Relaxed structures: GeSi3O8

Biaxial strain was applied to GeSi3O8 in the (001) plane. Positive strain is tensile. Indices refer to the conventional cell of the ordered crystal (C2/m). On the tetragonal axes of the simpler crystal in which Si and Ge aren't told apart, (001) is of the type {100}. The atoms and the rest of the lattice relaxed, so that the only stress is the imposed one.

GeSi3O8 (C2/m), -0.8% biaxial strain in the (001) plane, relaxed in PBEsol (Quantum ESPRESSO):
{"group": "C2/m", "cell": {"a": 8.424, "b": 5.424, "c": 4.294, "beta": 90.41}, "sites": [["Ge", "2b", 0, 0.5, 0], ["O", "4i", 0.1515, 0.5, 0.6739], ["O", "4i", 0.1534, 0, 0.6946], ["O", "8j", 0.1015, 0.238, 0.1937], ["Si", "2a", 0, 0, 0], ["Si", "4f", 0.25, 0.25, 0.5]]}

GeSi3O8 (C2/m), -1.6% biaxial strain in the (001) plane, relaxed in PBEsol (Quantum ESPRESSO):
{"group": "C2/m", "cell": {"a": 8.356, "b": 5.38, "c": 4.326, "beta": 90.39}, "sites": [["Ge", "2b", 0, 0.5, 0], ["O", "4i", 0.1497, 0.5, 0.6711], ["O", "4i", 0.152, 0, 0.6918], ["O", "8j", 0.1032, 0.2379, 0.1909], ["Si", "2a", 0, 0, 0], ["Si", "4f", 0.25, 0.25, 0.5]]}

GeSi3O8 (C2/m), -2.4% biaxial strain in the (001) plane, relaxed in PBEsol (Quantum ESPRESSO):
{"group": "C2/m", "cell": {"a": 8.289, "b": 5.336, "c": 4.36, "beta": 90.35}, "sites": [["Ge", "2b", 0, 0.5, 0], ["O", "4i", 0.1476, 0.5, 0.6674], ["O", "4i", 0.1499, 0, 0.688], ["O", "8j", 0.1053, 0.2379, 0.1872], ["Si", "2a", 0, 0, 0], ["Si", "4f", 0.25, 0.25, 0.5]]}

GeSi3O8 (C2/m), -2.4% biaxial strain in the (001) plane, other dimensions held, relaxed in PBEsol (Quantum ESPRESSO):
{"group": "C2/m", "cell": {"a": 8.289, "b": 5.336, "c": 4.258, "beta": 90.44}, "sites": [["Ge", "2b", 0, 0.5, 0], ["O", "4i", 0.1492, 0.5, 0.6722], ["O", "4i", 0.1515, 0, 0.6935], ["O", "8j", 0.1037, 0.2379, 0.1922], ["Si", "2a", 0, 0, 0], ["Si", "4f", 0.25, 0.25, 0.5]]}
